Relaxed structures: Ba4ICl7

One point defect at a time was put into Ba4ICl7: Cl vacancy (site 6 of 7); H interstitial. The perfect cell has 24 atoms. Its lattice was held, and the atoms relaxed.

A neutral Cl vacancy (site 6 of 7) in Ba4ICl7 (Pm), 24-atom cell, spin-polarized, relaxed in LDA:
23
Lattice="-7.8718 4.6296 0.0157 7.8718 4.6296 -0.0157 0.0192 -4.6296 -9.2864" pbc="T T T"
Cl -5.002 -1.157 -8.684
Cl 2.727 -1.157 -8.674
Ba -2.067 -1.157 -8.21
Ba -2.209 3.472 -8.083
I 0.258 -3.562 -7.595
I 0.258 1.247 -7.595
Cl 4.24 1.058 -6.197
Cl -3.632 1.257 -6.181
Ba 1.984 -1.157 -5.672
Ba 2.17 3.472 -5.718
Cl -1.169 -1.157 -5.259
Cl 1.098 1.226 -4.045
Cl 1.098 5.719 -4.045
Ba -1.893 1.199 -3.525
Ba -1.893 5.745 -3.525
Cl -4.163 3.472 -3.051
Cl 3.732 3.472 -3.051
Cl -0.277 3.472 -1.622
Cl -0.19 8.102 -1.639
Ba 2.038 1.146 -1.237
Ba 2.038 5.799 -1.237
Cl -2.828 5.815 -0.667
Cl 5.044 5.759 -0.683

A neutral H interstitial in Ba4ICl7 (Pm), 24-atom cell, spin-polarized, relaxed in LDA:
25
Lattice="-7.8718 4.6296 0.0157 7.8718 4.6296 -0.0157 0.0192 -4.6296 -9.2864" pbc="T T T"
Cl -5.069 -1.158 -8.676
Cl 2.803 -1.157 -8.692
Ba -2.15 -1.171 -8.107
Ba -2.15 3.486 -8.107
I 0.275 1.157 -7.689
I 0.29 -3.472 -7.646
Cl -3.667 1.157 -6.188
Cl 4.203 1.157 -6.206
Ba 2.052 -1.165 -5.701
Ba 2.052 3.479 -5.701
Cl -1.116 -1.163 -5.228
Cl -1.116 3.478 -5.228
Cl 1.145 1.157 -4.064
Cl 1.135 5.787 -4.021
Ba -1.879 1.157 -3.479
Ba -1.864 5.787 -3.439
Cl -4.144 3.471 -3.033
Cl 3.728 3.473 -3.049
Cl -0.264 3.348 -1.626
Cl -0.264 8.226 -1.626
Ba 2.11 5.787 -1.254
Ba 2.033 1.157 -1.249
H -0.46 5.787 -0.945
Cl -2.876 5.787 -0.608
Cl 5.06 5.787 -0.636
